Relaxed structures: MgZn6O7

In MgZn6O7, every Mg atom was replaced by Cu or Cd. Each began in the structure of MgZn6O7, and the atoms and the lattice relaxed within its symmetry.

CdZn6O7 (R3m), held on the lattice of MgZn6O7, relaxed in PBEsol (Quantum ESPRESSO):
{"group": "R3m", "cell": {"a": 3.222, "c": 55.093}, "sites": [["Cd", "3a", 0, 0, 0.8585], ["O", "3a", 0, 0, 0.0358], ["O", "3a", 0, 0, 0.1734], ["O", "3a", 0, 0, 0.323], ["O", "3a", 0, 0, 0.4612], ["O", "3a", 0, 0, 0.6103], ["O", "3a", 0, 0, 0.7485], ["O", "3a", 0, 0, 0.8977], ["Zn", "3a", 0, 0, 0.0006], ["Zn", "3a", 0, 0, 0.1387], ["Zn", "3a", 0, 0, 0.2878], ["Zn", "3a", 0, 0, 0.4261], ["Zn", "3a", 0, 0, 0.5751], ["Zn", "3a", 0, 0, 0.7133]]}
